Relaxed structures: Ga2Al2As3Sb

Films of Ga2Al2As3Sb with (11-20) faces were cut to different thicknesses. Each has the bulk's composition, and bare surfaces. The in-plane lattice was held at the bulk's, and all atoms relaxed.

The (11-20) surface of Ga2Al2As3Sb (R3m), 4.2 Å film, relaxed in PBE (VASP):
16
Lattice="13.7716 0 0 -1.2514 7.0806 0 0 0 15.0757" pbc="T T F"
Sb 0.716 1.546 6.018
As 10.686 3.361 6.324
As 6.984 5.075 6.339
As 3.297 6.784 6.336
Ga 3.127 1.541 7.201
Al 12.955 3.352 7.286
Ga 9.26 5.136 7.29
Al 5.559 6.838 7.304
Ga 9.886 1.596 7.786
Al 6.185 3.298 7.772
Al 12.33 6.892 7.789
Ga 2.502 5.081 7.875
As 7.61 1.535 8.737
As 3.922 3.244 8.74
As 10.06 6.901 8.752
Sb 0.091 5.086 9.058

The (11-20) surface of Ga2Al2As3Sb (R3m), 6.2 Å film, relaxed in PBE (VASP):
24
Lattice="13.7716 0 0 -1.2514 7.0806 0 0 0 17.1514" pbc="T T F"
Sb 0.626 1.26 6.067
As 10.52 3.073 6.319
As 6.874 4.867 6.347
As 3.231 6.634 6.311
Al 12.911 3.328 6.832
Ga 3.164 1.571 6.896
Ga 9.252 5.102 6.949
Al 5.581 6.869 6.977
Al -0.006 0.334 8.576
As 7.585 1.528 8.576
Ga 10.076 1.988 8.576
As 3.924 3.281 8.576
Al 6.394 3.777 8.576
Sb 0.103 5.094 8.576
Ga 2.784 5.563 8.576
As 10.059 6.843 8.576
Ga 9.252 5.102 10.202
Al 5.581 6.869 10.174
Ga 3.164 1.571 10.256
Al 12.911 3.328 10.319
As 10.52 3.073 10.832
As 6.874 4.867 10.804
As 3.231 6.634 10.841
Sb 0.626 1.26 11.084

The (11-20) surface of Ga2Al2As3Sb (R3m), 8.3 Å film, relaxed in PBE (VASP):
32
Lattice="13.7716 0 0 -1.2514 7.0806 0 0 0 19.227" pbc="T T F"
Sb 0.648 1.285 5.925
As 10.503 3.063 6.335
As 6.866 4.872 6.346
As 3.236 6.629 6.351
Al 12.895 3.235 6.907
Ga 3.12 1.521 6.985
Ga 9.214 5.054 7.062
Al 5.56 6.815 7.13
Al 13.72 0.199 8.307
Ga 10.05 1.903 8.508
Al 6.354 3.683 8.469
Ga 2.705 5.447 8.495
As 3.898 3.217 8.619
Sb 0.049 5.005 8.641
As 10.035 6.782 8.616
As 7.569 1.477 8.68
As 6.943 5.017 10.547
Sb 0.675 1.464 10.586
As 10.661 3.241 10.611
As 3.273 6.758 10.608
Ga 3.33 1.907 10.732
Ga 9.425 5.443 10.719
Al 6.98 0.142 10.758
Al 13.094 3.739 10.921
Al 6.185 3.274 12.097
Ga 9.839 1.514 12.165
Ga 2.494 5.061 12.242
Al 12.269 6.775 12.32
As 7.492 1.332 12.881
As 3.862 3.089 12.876
As 9.877 6.603 12.892
Sb 0.023 4.825 13.302

The (11-20) surface of Ga2Al2As3Sb (R3m), 10.4 Å film, relaxed in PBE (VASP):
40
Lattice="13.7716 0 0 -1.2514 7.0806 0 0 0 21.3027" pbc="T T F"
Sb 0.638 1.218 5.95
As 10.467 3.022 6.348
As 6.843 4.831 6.402
As 3.224 6.607 6.364
Al 12.875 3.2 6.818
Ga 3.113 1.5 6.986
Ga 9.199 5.022 7.066
Al 5.545 6.797 7.118
Al 13.713 0.17 8.359
Ga 10.033 1.891 8.548
Sb 0.063 4.987 8.482
Ga 2.71 5.445 8.533
As 7.565 1.467 8.641
As 3.894 3.215 8.609
Al 6.352 3.672 8.553
As 10.021 6.772 8.599
Al 6.975 0.102 10.651
Sb 0.65 1.394 10.651
Ga 3.299 1.866 10.651
As 10.605 3.18 10.651
Al 13.043 3.66 10.651
As 6.921 4.959 10.651
Ga 9.414 5.413 10.651
As 3.263 6.719 10.651
As 7.565 1.467 12.661
As 3.894 3.215 12.694
Al 6.352 3.672 12.749
As 10.021 6.772 12.703
Ga 10.033 1.891 12.755
Sb 0.063 4.987 12.821
Ga 2.71 5.445 12.77
Al 13.713 0.17 12.944
Ga 9.199 5.022 14.237
Al 5.545 6.797 14.185
Ga 3.113 1.5 14.317
Al 12.875 3.2 14.484
As 6.843 4.831 14.901
As 3.224 6.607 14.938
As 10.467 3.022 14.955
Sb 0.638 1.218 15.353
